Computed properties of SrFeCoP2 (I-4m2)

This crystal was built from BaFeCoP2 (I-4m2) by replacing Ba by Sr.

r2SCAN: meta-GGA DFT (our DFT code), gave the structure
HSE06: hybrid DFT (our DFT code), relaxed for itself
PBEsol: plane-wave DFT (our DFT code), relaxed for itself
MACE-MPA-0: machine-learned potential, relaxed for itself

Computing times, on virtual CPUs of a shared AMD EPYC server
Method | k-points | One run
r2SCAN (our DFT code) | 11×11×11 | 67 s on 1 CPU
r2SCAN (VASP) | 11×11×11 | not given
PBEsol (our DFT code) | 11×11×11 | 42 s on 1 CPU
r2SCAN (our DFT code, second run) | 11×11×11 | 2.1 min on 1 CPU
HSE03 (our DFT code) | 10×10×10 | 49 s on 8 CPUs
HSE06 (our DFT code) | 10×10×10 | 62 s on 8 CPUs
MACE-MPA-0 | n/a | under 1 s on 1 CPU
PBEsol+DMFT (w2dynamics) | 10×10×10 | not given
One run is the wall time to compute the 5-atom cell from scratch, at fixed geometry with those k-points, plus any analysis of its bands, orbitals and charges, which differs between methods. DMFT's k-points and times are for primitive cells, which can have fewer atoms, and one run covers its bands and all the iterations of its loop.

The properties listed below are for a state with no moment on Co or Fe. The formation energy's elemental references include orthorhombic P. HSE06 tends to make a metal's bands too wide and its moments too large, so a GGA is often nearer to measurement. The density of states is a broadened average over interpolated bands, and can be 20% or more from the value at the Fermi level itself.

The crystal is tetragonal (I-4m2). Its primitive cell in extended XYZ format, in Å:
5
Lattice="0 -3.723 0 3.723 0 0 1.8615 -1.8615 5.8867" pbc="T T T"
P 3.723 -3.723 4.085
P 1.861 -1.861 1.802
Fe 1.861 -3.723 2.943
Co 3.723 -1.861 2.943
Sr 0 0 0

At 0 K, PBEsol finds no imaginary vibration at the zone centre.

Property | r2SCAN | HSE06 | PBEsol | MACE-MPA-0
Formation energy (eV/atom) | −0.810 | −0.526 | −0.941 | −0.843
Volume per atom (Å³) | 16.32 | 16.01 | 15.85 | 16.44
Bulk modulus (GPa) | n/a | n/a | 103 | 92
Density of states within 0.4 eV of E_F (states/eV per atom) | 0.43 | 0.26 | 0.50 | n/a
Shear modulus (GPa) | n/a | n/a | 66 | 46
Debye temperature from elasticity (K) | n/a | n/a | 452 | 383

It has no band gap in r2SCAN. It has none in HSE03 or HSE06 either. Dynamical mean-field theory (PBEsol+DMFT in w2dynamics; U = 7.3 eV and J = 0.88 eV on Co d; U = 6.6 eV and J = 0.82 eV on Fe d; a static U of 2 eV on P p) describes the paramagnet at 600 K. Such results depend on U and J, and some true Mott insulators stay metals. The paramagnet is a Fermi liquid. It has a mass enhancement of 1.2 and no large unscreened d moment.